Relaxed structures: Rb2Cu2STe

One point defect at a time was put into Rb2Cu2STe: Rb vacancy (next to 4 Cu, 4 S and 1 Te); Cu-on-Te antisite. The perfect cell has 36 atoms. Its lattice was held, and the atoms relaxed.

Rb2Cu2STe (Amm2), relaxed in r2SCAN:
{"group": "Amm2", "cell": {"a": 5.083, "b": 5.319, "c": 15.275}, "sites": [["Cu", "4c", 0.2526, 0, 0.3733], ["Rb", "2a", 0, 0, 0.9978], ["Rb", "2b", 0.5, 0, 0.7085], ["S", "2b", 0.5, 0, 0.4872], ["Te", "2a", 0, 0, 0.237]]}

A neutral Rb vacancy (next to 4 Cu, 4 S and 1 Te) in Rb2Cu2STe (Amm2), 36-atom cell, spin-polarized, relaxed in r2SCAN:
{"group": "Imm2", "cell": {"a": 10.166, "b": 15.957, "c": 15.275}, "sites": [["Cu", "4c", 0.1268, 0.5, 0.127], ["Cu", "4c", 0.1269, 0, 0.6235], ["Cu", "8e", 0.1246, 0.3262, 0.6316], ["Cu", "8e", 0.1282, 0.1673, 0.1213], ["Rb", "2b", 0, 0.5, 0.5068], ["Rb", "4c", 0.2456, 0, 0.2875], ["Rb", "4d", 0, 0.1628, 0.497], ["Rb", "4d", 0, 0.335, 0.0046], ["Rb", "8e", 0.2462, 0.1646, 0.7967], ["S", "4c", 0.2463, 0.5, 0.0109], ["S", "8e", 0.2376, 0.32, 0.514], ["Te", "2a", 0, 0, 0.7589], ["Te", "2b", 0, 0.5, 0.2631], ["Te", "4d", 0, 0.1683, 0.2568], ["Te", "4d", 0, 0.3358, 0.7681]]}

A neutral Rb vacancy (next to 4 Cu, 4 S and 1 Te) in Rb2Cu2STe (Amm2), 36-atom cell, spin-polarized, relaxed in PBEsol:
{"group": "Imm2", "cell": {"a": 10.077, "b": 15.777, "c": 15.099}, "sites": [["Cu", "4c", 0.1265, 0, 0.3762], ["Cu", "4c", 0.1265, 0.5, 0.8724], ["Cu", "8e", 0.1247, 0.3265, 0.3684], ["Cu", "8e", 0.1277, 0.1676, 0.8788], ["Rb", "2b", 0, 0.5, 0.4927], ["Rb", "4c", 0.2453, 0, 0.7135], ["Rb", "4d", 0, 0.1632, 0.5024], ["Rb", "4d", 0, 0.335, 0.9952], ["Rb", "8e", 0.2462, 0.165, 0.2044], ["S", "4c", 0.2461, 0.5, 0.9895], ["S", "8e", 0.2378, 0.32, 0.4871], ["Te", "2a", 0, 0, 0.2394], ["Te", "2b", 0, 0.5, 0.7351], ["Te", "4d", 0, 0.1683, 0.7419], ["Te", "4d", 0, 0.3362, 0.2308]]}

A neutral Cu-on-Te antisite in Rb2Cu2STe (Amm2), 36-atom cell, spin-polarized, relaxed in r2SCAN:
{"group": "Imm2", "cell": {"a": 10.166, "b": 15.957, "c": 15.275}, "sites": [["Cu", "2b", 0, 0.5, 0.7486], ["Cu", "4c", 0.1154, 0.5, 0.615], ["Cu", "4c", 0.1289, 0, 0.1342], ["Cu", "8e", 0.1263, 0.332, 0.1271], ["Cu", "8e", 0.1265, 0.1673, 0.6277], ["Rb", "2a", 0, 0, 0.506], ["Rb", "2b", 0, 0.5, 0.0016], ["Rb", "4c", 0.2483, 0.5, 0.2925], ["Rb", "4d", 0, 0.1649, 0.0036], ["Rb", "4d", 0, 0.3298, 0.5004], ["Rb", "8e", 0.243, 0.3384, 0.7909], ["S", "4c", 0.2362, 0, 0.0142], ["S", "8e", 0.2495, 0.1663, 0.5134], ["Te", "2a", 0, 0, 0.2694], ["Te", "4d", 0, 0.1684, 0.764], ["Te", "4d", 0, 0.3287, 0.2634]]}

A neutral Cu-on-Te antisite in Rb2Cu2STe (Amm2), 36-atom cell, spin-polarized, relaxed in PBEsol:
{"group": "Imm2", "cell": {"a": 10.077, "b": 15.777, "c": 15.099}, "sites": [["Cu", "2b", 0, 0.5, 0.2508], ["Cu", "4c", 0.1162, 0.5, 0.3854], ["Cu", "4c", 0.1286, 0, 0.8653], ["Cu", "8e", 0.126, 0.3322, 0.8729], ["Cu", "8e", 0.1263, 0.1673, 0.3722], ["Rb", "2a", 0, 0, 0.4934], ["Rb", "2b", 0, 0.5, 0.999], ["Rb", "4c", 0.2481, 0.5, 0.7085], ["Rb", "4d", 0, 0.1649, 0.9959], ["Rb", "4d", 0, 0.3296, 0.4991], ["Rb", "8e", 0.2435, 0.338, 0.2099], ["S", "4c", 0.235, 0, 0.9867], ["S", "8e", 0.2495, 0.1662, 0.4874], ["Te", "2a", 0, 0, 0.7289], ["Te", "4d", 0, 0.1684, 0.2347], ["Te", "4d", 0, 0.3287, 0.7354]]}
